Relaxed structures: GeSiO4

In GeSiO4, every Si atom was replaced by Ti, Sn or Hf. Each began in the structure of GeSiO4, and the atoms and the lattice relaxed within its symmetry.

GeTiO4 (P21), relaxed in LDA (GPAW) (doubtful):
{"group": "P2_1", "cell": {"a": 5.502, "b": 4.895, "c": 7.218, "beta": 90.38}, "sites": [["Ge", "2a", 0.0516, 0.1582, 0.6253], ["O", "2a", 0.0347, 0.803, 0.5888], ["O", "2a", 0.1374, 0.7531, 0.1927], ["O", "2a", 0.3501, 0.2447, 0.6837], ["O", "2a", 0.4699, 0.2005, 0.086], ["Ti", "2a", 0.4448, 0.8405, 0.1343]]}

GeTiO4 (P21), held on the lattice of GeSiO4, relaxed in LDA (GPAW):
{"group": "P2_1", "cell": {"a": 4.863, "b": 4.889, "c": 6.865, "beta": 90.11}, "sites": [["Ge", "2a", 0.0982, 0.1496, 0.6193], ["O", "2a", 0.0366, 0.7969, 0.5948], ["O", "2a", 0.0428, 0.7704, 0.1617], ["O", "2a", 0.4474, 0.223, 0.6498], ["O", "2a", 0.4684, 0.2096, 0.0944], ["Ti", "2a", 0.4015, 0.8505, 0.1281]]}
